Trigonal CaYZn2Ge2 from first principles

CaYZn2Ge2 was built from CaYCu2Ge2 (P-3m1) by replacing Cu by Zn.

Method
The geometry is from PBEsol (420 eV cutoff) under symmetry constraints. Values from the hybrid HSE06, the machine-learned potential PET-OMat-S and r2SCAN follow a separate relaxation.

Computing times, on virtual CPUs of a shared AMD EPYC server
Method | k-points | One run
PBEsol | 9×9×5 | 24 s on 1 CPU
r2SCAN | 9×9×5 | 24 s on 1 CPU
HSEsol | 7×7×4 | 69 s on 2 CPUs
HSE06 | 7×7×4 | 52 s on 2 CPUs
PET-OMat-S | n/a | under 1 s on 1 CPU
One run is the wall time to compute the 6-atom cell from scratch, at fixed geometry with those k-points, plus any analysis of its bands, orbitals and charges, which differs between methods.

HSE06 tends to make a metal's bands too wide and its moments too large, so a GGA is often nearer to measurement. The density of states is a broadened average over interpolated bands, and can be 20% or more from the value at the Fermi level itself.

Structure
The crystal is trigonal (P-3m1). Its primitive cell in fractional coordinates:
a, b, c = 4.177, 4.177, 8.104 Å; α, β, γ = 90°, 90°, 120°
Ca 0 0 0
Zn 0.3333 0.6667 0.2726
Zn 0.6667 0.3333 0.7274
Ge 0.3333 0.6667 0.7445
Ge 0.6667 0.3333 0.2555
Y 0 0 0.5

Properties
Formation energy (eV/atom): PBEsol gives −0.625, HSE06 gives −0.626, PET-OMat-S gives −0.589, r2SCAN gives −0.679
Volume per atom (Å³): PBEsol gives 20.41, HSE06 gives 21.22, PET-OMat-S gives 21.41, r2SCAN gives 21.01
Bulk modulus (GPa): PBEsol gives 67, HSE06 gives 64, PET-OMat-S gives 60, r2SCAN gives 69
Density of states at E_F (states/eV per atom): PBEsol gives 0.38, HSE06 gives 0.28, r2SCAN gives 0.33
Shear modulus (GPa): PBEsol gives 46, HSE06 gives 45, PET-OMat-S gives 43, r2SCAN gives 50
Debye temperature from elasticity (K): PBEsol gives 348, HSE06 gives 345, PET-OMat-S gives 340, r2SCAN gives 363
Highest phonon at Γ (cm⁻¹): PBEsol gives 258, HSE06 gives 250, PET-OMat-S gives 247, r2SCAN gives 259

It has no band gap in PBEsol. It has none in HSEsol or HSE06 either.

Stability
At 0 K, PBEsol finds no imaginary vibration at the zone centre.